Orthorhombic NdNi2GaAl2 from first principles

The starting structure is that of EuNi2Ga3 (Cmcm), with Eu replaced by Nd, and the Ga on one of its sites replaced by Al.

Method
VASP relaxed the atoms and the lattice in PBE, with PBE PAW potentials (Al, Ni_pv, Ga_d, Nd_3), a 520 eV cutoff, Gaussian smearing of 0.1 eV and 4×4×5 k-points along the computed cell's own vectors. The spins are collinear and spin–orbit coupling is left out, so no moment has an orbital part. An atom's moment is the part within a sphere round it, so the atoms' moments needn't add up to the cell's.

Computing times, on virtual CPUs of a shared server
Method | k-points | Work | Runs | Total CPU time
PBE (VASP) | 4×4×5 | 1 cell of 12 atoms, relaxed | 7 | 2.8 h
A total includes any relaxation, mostly from another method's geometry, and further runs for band edges, spin states, other properties or references, whose cells and meshes can differ.

The 4f electrons of Nd are frozen in the core, as in Nd³⁺, so no computed moment includes theirs. By Hund's rules the free ion has 3.27 μB, from spin and orbit together, and a crystal's field can lower that. The PBE formation energy is against the pure elements, each relaxed by the same method, and has no fitted corrections. In a test on known compounds, such values lay typically 0.05 eV per atom from measured enthalpies, and over 0.18 in one case of ten. It doesn't show whether the crystal is stable against other compounds.

Results
Net spin moment of the 12-atom cell, without the 4f electrons of Nd: PBE gives 0.00 μB
Formation energy: PBE gives −0.594 eV/atom
Volume: PBE gives 16.72 Å³ per atom

In PBE the state given has no atom with a moment of 0.1 μB or more, and no gap or one of under 0.1 eV. Its spins started with sizes of 1.5 μB on Ni. The crystal was first relaxed from a start with parallel spins, and two other patterns of signs were then tried at that geometry. Both ended with much the same moments as the first. An order that wasn't tried may lie lower. The relaxation kept the symmetry of the atoms and their starting spins. Any distortions of under 0.02 Å were then averaged out.

Structure
The crystal is orthorhombic, Cmcm (No. 63), with a = 9.980 Å, b = 7.838 Å, c = 5.130 Å. These and the sites are of the conventional cell, and the computed one has 12 atoms.

Element | Site | Position | Spin moment in PBE, without the 4f electrons of Nd (μB)
Al | 8g | 0.1936, 0.2784, 1/4 | 0.00
Ni | 8e | 0.2056, 0, 0 | 0.00
Ga | 4c | 0, 0.0610, 1/4 | 0.00
Nd | 4c | 0, 0.6595, 1/4 | 0.00